Relaxed structures: InAl5As6

The amount of Zn in InAl5As6 was varied, by putting it in place of one Al atom (site 1 of 5) in cells of 36, 24 and 12 atoms. In each cell the atoms and the lattice relaxed.

InAl5As6 (Cm), relaxed in PBEsol (VASP):
{"group": "Cm", "cell": {"a": 15.071, "b": 4.056, "c": 9.676, "beta": 105.75}, "sites": [["Al", "2a", 0.0547, 0, 0.6138], ["Al", "2a", 0.2244, 0.5, 0.9395], ["Al", "2a", 0.2794, 0.5, 0.558], ["Al", "2a", 0.3875, 0, 0.2793], ["Al", "2a", 0.4435, 0, 0.8856], ["As", "2a", 0.0042, 0.5, 0.1463], ["As", "2a", 0.0694, 0.5, 0.7654], ["As", "2a", 0.1837, 0, 0.5002], ["As", "2a", 0.2416, 0, 0.0891], ["As", "2a", 0.3489, 0.5, 0.8175], ["As", "2a", 0.4023, 0.5, 0.4312], ["In", "2a", 0.1124, 0, 0.2221]]}

Zn substituting for Al (site 1 of 5) in InAl5As6 (Cm), 6.67% Zn, relaxed in PBEsol (VASP):
36
Lattice="-2.6096 0 9.3199 7.5406 -6.0556 0.0118 7.5406 6.0556 0.0118" pbc="T T T"
Zn 11.537 -2.019 0.61
Al 4.006 0.02 0.551
Al 11.547 1.998 0.562
Al 8.088 -4.018 1.098
Al 8.088 -0.019 1.098
Al 8.08 4.037 1.1
As 9.355 -2.019 1.713
As 1.812 0.005 1.698
As 9.352 2.014 1.71
As 5.867 -4.046 2.194
As 5.867 0.009 2.194
As 5.873 4.037 2.178
Al 5.715 -2.019 3.604
Al 13.258 -0.027 3.609
Al 5.717 2.046 3.597
Al 9.693 -2.019 4.121
Al 2.178 0.006 4.12
Al 9.719 2.013 4.132
As 3.472 -2.019 4.667
As 11.014 -0.009 4.677
As 3.474 2.028 4.665
As 7.518 -2.019 5.323
As -0.012 0.002 5.294
As 7.529 2.017 5.306
Al 7.382 -4.046 6.745
Al 7.382 0.009 6.745
Al 7.36 4.037 6.729
In 3.817 -2.019 7.255
In 11.32 0.004 7.271
In 3.779 2.014 7.259
As 5.26 -4.045 7.977
As 5.26 0.008 7.977
As 5.249 4.037 7.975
As 1.523 -2.019 8.489
As 9.055 -0.027 8.517
As 1.514 2.046 8.505

Zn substituting for Al (site 1 of 5) in InAl5As6 (Cm), 10% Zn, relaxed in PBEsol (VASP):
24
Lattice="-7.5568 1.9958 0.0065 0.0108 8.0232 0.0176 2.6388 3.9949 -9.3358" pbc="T T T"
Al -0.899 10.01 -8.779
Zn -0.916 5.993 -8.723
Al -4.386 7.99 -8.217
Al -4.372 12.032 -8.226
As -3.092 5.992 -7.629
As -3.093 10.008 -7.623
As 0.961 6.018 -7.157
As 0.963 10.015 -7.141
Al 0.802 4.017 -5.746
Al 0.809 7.995 -5.721
Al -2.772 6.003 -5.215
Al -2.742 10.016 -5.198
As -1.438 4 -4.671
As -1.437 8 -4.658
As -4.951 5.997 -4.026
As -4.93 10.022 -4.011
Al -5.101 3.999 -2.58
Al -5.084 8 -2.586
In -1.149 4.015 -2.075
In -1.142 8.011 -2.066
As 0.339 1.996 -1.343
As 0.358 6.008 -1.342
As -3.406 3.985 -0.824
As -3.403 8.048 -0.82

Zn substituting for Al (site 1 of 5) in InAl5As6 (Cm), 20% Zn, relaxed in PBEsol (VASP):
12
Lattice="0 -4.0093 0 -7.5546 2.0046 0.0213 2.6555 0 -9.3375" pbc="T T T"
Zn -0.905 -2.005 -8.757
Al -4.368 0 -8.196
As -3.068 -2.005 -7.631
As 0.96 -2.005 -7.167
Al 0.805 0 -5.757
Al -2.756 -2.005 -5.209
As -1.428 0 -4.669
As -4.939 -2.005 -4.02
Al -5.092 0 -2.584
In -1.147 0 -2.068
As 0.351 -2.005 -1.343
As -3.404 0 -0.822
